Relaxed structures: CsHg

In CsHg, one Hg atom in 16 (7-fold site) was replaced by Al or Au. All runs used one cell of 32 atoms, in which the atoms and the lattice relaxed.

Al substituting for Hg (7-fold site) in CsHg (P-1), 1 in 16, relaxed in r2SCAN:
32
Lattice="-7.4433 7.5901 0.0021 9.0956 2.4826 -7.05 -3.4067 -2.8046 -14.0675" pbc="T T T"
Cs 3.02 -0.206 -17.912
Cs -0.819 4.697 -17.183
Hg -0.75 0.898 -16.078
Al 6.624 0.976 -15.905
Cs -4.664 2.925 -15.056
Cs 2.644 2.972 -15.024
Hg 0.951 7.036 -14.574
Hg 1.203 -0.732 -14.462
Hg -8.24 2.716 -13.679
Hg -1.033 2.717 -13.674
Cs -2.375 -0.942 -13.005
Cs -2.612 6.579 -13.034
Hg -6.285 1.078 -12.064
Hg 0.952 1.122 -12.052
Cs 0.973 5.03 -11.018
Cs -6.347 4.954 -10.874
Cs 4.602 2.352 -10.26
Cs -2.704 2.298 -10.123
Hg 4.554 6.167 -9.065
Hg -2.667 6.199 -9.041
Cs 0.826 0.666 -8.007
Cs 0.617 8.219 -8.038
Hg 6.506 4.529 -7.449
Hg -0.706 4.573 -7.432
Hg -2.835 0.212 -6.809
Hg -2.983 8.01 -6.644
Cs -4.391 4.258 -6.103
Cs 2.942 4.297 -6.049
Hg -8.331 6.304 -5.103
Hg -1.068 6.364 -5.017
Cs -0.933 2.554 -3.963
Cs -4.741 7.467 -3.149

Al substituting for Hg (7-fold site) in CsHg (P-1), 1 in 16, relaxed in PBEsol:
32
Lattice="-7.3712 7.4272 0.0388 8.9459 2.3347 -6.9246 -3.3188 -2.7586 -13.8188" pbc="T T T"
Cs 2.981 -0.295 -17.564
Cs -0.825 4.53 -16.905
Hg -0.676 0.834 -15.797
Al 6.566 0.866 -15.656
Cs -4.565 2.827 -14.748
Cs 2.594 2.83 -14.73
Hg 0.905 6.728 -14.256
Hg 1.188 -0.821 -14.173
Hg -8.075 2.7 -13.447
Hg -0.981 2.652 -13.446
Cs -2.32 -0.956 -12.806
Cs -2.594 6.384 -12.792
Hg -6.214 1.032 -11.82
Hg 0.908 1.026 -11.815
Cs 0.929 4.825 -10.753
Cs -6.247 4.797 -10.639
Cs 4.514 2.239 -10.085
Cs -2.656 2.225 -9.972
Hg -2.631 6.017 -8.864
Cs 0.832 0.606 -7.846
Cs 0.575 7.963 -7.844
Hg 6.353 4.28 -7.265
Hg -0.757 4.368 -7.247
Hg -2.762 0.246 -6.684
Hg -2.947 7.847 -6.527
Cs -4.345 4.139 -5.984
Cs 2.851 4.145 -5.945
Hg -8.267 6.149 -4.952
Hg -1.125 6.168 -4.892
Cs -0.918 2.46 -3.832
Cs -4.694 7.295 -3.094
Hg -4.449 3.615 -1.968

Al substituting for Hg (7-fold site) in CsHg (P-1), 1 in 16, relaxed in HSE06:
32
Lattice="-7.6486 7.8047 0.0062 9.3211 2.5241 -7.1905 -3.4942 -2.885 -14.3635" pbc="T T T"
Hg 2.836 3.608 -19.492
Cs 3.102 -0.238 -18.296
Cs -0.834 4.861 -17.496
Hg -0.746 0.939 -16.41
Al 6.824 0.988 -16.239
Cs -4.788 2.951 -15.335
Cs 2.707 2.995 -15.298
Hg 0.964 7.248 -14.876
Hg 1.222 -0.744 -14.761
Hg -8.444 2.773 -13.952
Hg -1.062 2.775 -13.953
Cs -2.681 6.809 -13.366
Cs -2.439 -0.956 -13.284
Hg 0.925 1.121 -12.288
Cs 0.948 5.142 -11.268
Cs -6.542 5.073 -11.121
Cs 4.721 2.412 -10.449
Cs -2.761 2.324 -10.303
Hg -2.705 6.372 -9.243
Cs 0.829 0.615 -8.151
Cs 0.614 8.393 -8.164
Hg 6.645 4.64 -7.597
Hg -0.759 4.688 -7.577
Hg -2.904 0.177 -6.962
Hg -3.07 8.209 -6.792
Cs -4.528 4.409 -6.26
Cs 3.003 4.437 -6.19
Hg -8.599 6.464 -5.212
Hg -1.158 6.514 -5.114
Cs -0.992 2.591 -4.074
Cs -4.844 7.699 -3.179
Hg -4.632 3.812 -2.059

Au substituting for Hg (7-fold site) in CsHg (P-1), 1 in 16, relaxed in r2SCAN:
32
Lattice="-7.5355 7.5671 0.0036 9.1003 2.3651 -7.066 -3.3405 -2.6905 -14.0217" pbc="T T T"
Cs 3.155 -0.126 -17.87
Cs -0.883 4.809 -17.191
Hg -0.684 0.991 -16.038
Cs -4.669 3.005 -14.998
Cs 2.579 3.027 -15.029
Hg 1.061 6.87 -14.461
Hg 1.307 -0.63 -14.429
Hg -8.279 2.811 -13.657
Hg -1.007 2.794 -13.666
Cs -2.529 6.661 -13.231
Cs -2.275 -0.932 -12.973
Hg 0.99 1.192 -12.057
Hg -6.339 1.216 -12.001
Cs -6.357 5.029 -10.876
Cs 0.893 4.952 -10.91
Cs -2.728 2.162 -10.161
Cs 4.562 2.22 -10.235
Hg -2.755 6.048 -9.054
Hg 4.538 6.038 -9.077
Au -2.367 -1.481 -8.99
Cs 0.711 0.569 -8.044
Cs 0.497 8.126 -7.999
Hg -0.797 4.443 -7.406
Hg 6.499 4.425 -7.428
Hg -2.844 0.314 -6.713
Hg -3.099 7.911 -6.67
Cs 2.901 4.197 -6.057
Cs -4.397 4.249 -6.047
Hg -1.137 6.298 -5.024
Hg -8.374 6.325 -4.938
Cs -0.911 2.527 -3.909
Cs -4.772 7.464 -3.141

Au substituting for Hg (7-fold site) in CsHg (P-1), 1 in 16, relaxed in PBEsol:
32
Lattice="-7.4678 7.4271 0.0562 8.9518 2.2057 -6.949 -3.2234 -2.6516 -13.7564" pbc="T T T"
Hg 2.715 3.381 -18.685
Cs 3.158 -0.227 -17.501
Cs -0.853 4.632 -16.88
Hg -0.605 0.906 -15.744
Cs -4.562 2.911 -14.67
Cs 2.562 2.875 -14.717
Hg 1.302 -0.742 -14.134
Hg 1.007 6.581 -14.135
Hg -0.945 2.724 -13.425
Hg -8.09 2.801 -13.394
Cs -2.503 6.457 -12.965
Cs -2.193 -0.948 -12.732
Hg 0.971 1.094 -11.815
Hg 0.638 8.403 -11.738
Cs 0.88 4.764 -10.656
Cs -6.245 4.89 -10.588
Cs 4.491 2.1 -10.079
Cs -2.673 2.094 -9.988
Hg -2.694 5.888 -8.864
Au -2.266 -1.451 -8.819
Cs 0.721 0.517 -7.866
Cs 0.463 7.884 -7.801
Hg 6.348 4.178 -7.253
Hg -0.82 4.258 -7.216
Hg -2.759 0.345 -6.606
Hg -3.054 7.75 -6.534
Cs 2.825 4.037 -5.952
Cs -4.337 4.134 -5.923
Hg -1.173 6.115 -4.886
Cs -0.907 2.439 -3.781
Cs -4.753 7.296 -3.085
Hg -4.478 3.611 -1.956

Au substituting for Hg (7-fold site) in CsHg (P-1), 1 in 16, relaxed in HSE06:
32
Lattice="-7.7512 7.7867 -0.0031 9.3505 2.4298 -7.2221 -3.4446 -2.7645 -14.3474" pbc="T T T"
Hg 2.775 3.671 -19.499
Cs 3.194 -0.132 -18.311
Cs -0.891 4.972 -17.574
Hg -0.674 1.047 -16.417
Cs -4.808 3.05 -15.303
Cs 2.619 3.092 -15.325
Hg 1.325 -0.62 -14.753
Hg 1.071 7.088 -14.792
Hg -8.507 2.885 -13.986
Hg -1.041 2.86 -13.981
Cs -2.607 6.894 -13.599
Cs -2.337 -0.931 -13.31
Hg 0.964 1.204 -12.327
Hg 0.683 8.917 -12.266
Cs 0.873 5.071 -11.188
Cs -6.545 5.169 -11.149
Cs 4.687 2.291 -10.452
Cs -2.809 2.22 -10.373
Hg -2.795 6.245 -9.273
Au -2.376 -1.511 -9.195
Cs 0.72 0.554 -8.187
Cs 0.498 8.32 -8.147
Hg -0.843 4.584 -7.573
Hg 6.665 4.562 -7.586
Hg -2.917 0.298 -6.894
Hg -3.182 8.127 -6.83
Cs -4.525 4.415 -6.225
Cs 2.976 4.359 -6.24
Hg -1.225 6.452 -5.134
Cs -0.963 2.587 -4.021
Cs -4.893 7.692 -3.187
Hg -4.638 3.797 -2.062
